Relaxed structures: K3Sb

In K3Sb, every K atom was replaced by Na, Rb or Cs. Each began in the structure of K3Sb, and the atoms and the lattice relaxed within its symmetry.

Rb3Sb (P63/mmc), held on the lattice of K3Sb, relaxed in r2SCAN (VASP):
{"group": "P6_3/mmc", "cell": {"a": 6.076, "c": 10.771}, "sites": [["Rb", "2b", 0, 0, 0.25], ["Rb", "4f", "1/3", "2/3", 0.585], ["Sb", "2c", "1/3", "2/3", 0.25]]}
